Relaxed structures: GeO2

Films of GeO2 with (0001) faces were cut to different thicknesses. Each has the bulk's composition, and bare surfaces. The in-plane lattice was held at the bulk's, and all atoms relaxed.

The (0001) surface of GeO2 (P3121), 11.6 Å film, relaxed in PBE (GPAW):
18
Lattice="5.0858 0 0 -2.5429 4.4044 0 0 0 23.6719" pbc="T T F"
O 3.524 1.702 7.379
O 1.004 0.389 7.527
O 1.104 3.267 7.527
Ge 4.421 0.353 8.1
Ge 1.907 1.805 8.101
O 4.452 0.437 9.891
O 1.965 1.872 9.891
Ge 3.005 0.801 10.865
O -0.411 3.692 11.226
O 3.403 1.49 12.446
Ge -0.809 3.003 12.807
O 0.639 2.638 13.781
O -1.847 4.074 13.781
Ge 0.609 2.554 15.571
Ge -1.905 4.006 15.572
O -0.165 1.064 16.145
O 2.278 2.59 16.145
O -0.288 3.903 16.292
